Trigonal Li3VF7 from first principles

The starting structure is Materials Project mp-759421.

VASP relaxed the atoms and the lattice in PBE+U, with PBE PAW potentials (Li_sv, F, V_pv), a 520 eV cutoff, Gaussian smearing of 0.05 eV, U = 3.25 eV on V d and 5×5×5 k-points along the computed cell's own vectors. r2SCAN was run once at that geometry, with no U, from the same starting spins. The spins are collinear and spin–orbit coupling is left out, so no moment has an orbital part. An atom's moment is the part within a sphere round it, so the atoms' moments needn't add up to the cell's. In a test, such moments on V to Ni lay typically 0.2 to 0.4 μB from measured ordered moments. In a test, a search of spin orders like the one below ended with antiparallel spins for three in four known antiferromagnets, and with parallel ones for seven in eight ferromagnets.

Computing times, on virtual CPUs of a shared Intel Xeon server
Method | k-points | Work | Runs | Total CPU time
PBE+U (VASP) | 5×5×5 | 1 cell of 11 atoms, relaxed | 7 | 3.1 h
r2SCAN (VASP) | 5×5×5 | 1 cell of 11 atoms, fixed geometry | 1 | 21 min
A total includes any relaxation, mostly from another method's geometry, and further runs for band edges, spin states, other properties or references, whose cells and meshes can differ.

The PBE+U formation energy is against the pure elements, each relaxed by the same method but with no U on V. It includes the fitted corrections of Wang et al. (2021) that the Materials Project uses: −0.462 eV for each F and −1.700 eV for each V. In a test on known compounds, such values lay typically 0.05 eV per atom from measured enthalpies, and over 0.18 in one case of ten. It doesn't show whether the crystal is stable against other compounds.

The crystal is trigonal (R3m). Its 11-atom cell in extended XYZ format, in Å:
11
Lattice="3.0588 1.766 4.545 -3.0588 1.766 4.545 0 -3.532 4.545" pbc="T T T"
Li -1.58 0.912 7.495
Li 0 -1.825 7.495
Li 1.58 0.912 7.495
F -1.717 0.992 5.554
F 0 -1.983 5.554
F -1.673 -0.966 7.986
F 0 0 3.371
F 0 1.932 7.986
F 1.673 -0.966 7.986
F 1.717 0.992 5.554
V 0 0 0.011

Spin moments in μB, in the same order of atoms:
PBE+U: 0.00 0.00 0.00 0.00 0.00 0.00 0.00 0.00 0.00 0.00 0.99
r2SCAN: 0.00 0.00 0.00 0.00 0.00 0.00 0.00 0.00 0.00 0.00 0.97

Net spin moment of the 11-atom cell: PBE+U gives 1.00 μB, r2SCAN gives 1.00 μB
Formation energy: PBE+U gives −3.131 eV/atom
Volume: PBE+U gives 13.39 Å³ per atom

In PBE+U the state given has parallel spins, and a gap at the computed k-points. Its spins started with sizes of 3 μB on V. The crystal was first relaxed from a start with parallel spins, and two other patterns of signs were then tried at that geometry. The first state is the one given. The nearest other had antiparallel spins that cancel, and lay within 1 meV per atom of V of it, above or below. So small a difference leaves the true order open. The relaxation kept the symmetry of the atoms and their starting spins. Any distortions of under 0.02 Å were then averaged out.